Relaxed structures: Ru2NiAl3

Biaxial strain was applied to Ru2NiAl3 in the (001) plane. Positive strain is tensile. The atoms and the rest of the lattice relaxed, so that the only stress is the imposed one.

Ru2NiAl3 (Cmmm), -1.5% biaxial strain in the (001) plane, relaxed in PBEsol (Quantum ESPRESSO):
{"group": "Cmmm", "cell": {"a": 4.038, "b": 12.149, "c": 3.053}, "sites": [["Al", "2b", 0, 0.5, 0], ["Al", "4i", 0, 0.1676, 0], ["Ni", "2d", 0, 0, 0.5], ["Ru", "4j", 0, 0.3392, 0.5]]}

Ru2NiAl3 (Cmmm), -0.75% biaxial strain in the (001) plane, relaxed in PBEsol (Quantum ESPRESSO):
{"group": "Cmmm", "cell": {"a": 4.069, "b": 12.241, "c": 3.036}, "sites": [["Al", "2b", 0, 0.5, 0], ["Al", "4i", 0, 0.1678, 0], ["Ni", "2d", 0, 0, 0.5], ["Ru", "4j", 0, 0.3392, 0.5]]}

Ru2NiAl3 (Cmmm), +0.75% biaxial strain in the (001) plane, relaxed in PBEsol (Quantum ESPRESSO):
{"group": "Cmmm", "cell": {"a": 4.13, "b": 12.426, "c": 3.002}, "sites": [["Al", "2b", 0, 0.5, 0], ["Al", "4i", 0, 0.1683, 0], ["Ni", "2d", 0, 0, 0.5], ["Ru", "4j", 0, 0.3391, 0.5]]}

Ru2NiAl3 (Cmmm), +1.5% biaxial strain in the (001) plane, relaxed in PBEsol (Quantum ESPRESSO):
{"group": "Cmmm", "cell": {"a": 4.161, "b": 12.519, "c": 2.987}, "sites": [["Al", "2b", 0, 0.5, 0], ["Al", "4i", 0, 0.1685, 0], ["Ni", "2d", 0, 0, 0.5], ["Ru", "4j", 0, 0.339, 0.5]]}

Ru2NiAl3 (Cmmm), +1.5% biaxial strain in the (001) plane, other dimensions held, relaxed in PBEsol (Quantum ESPRESSO):
{"group": "Cmmm", "cell": {"a": 4.161, "b": 12.519, "c": 3.018}, "sites": [["Al", "2b", 0, 0.5, 0], ["Al", "4i", 0, 0.1687, 0], ["Ni", "2d", 0, 0, 0.5], ["Ru", "4j", 0, 0.3392, 0.5]]}
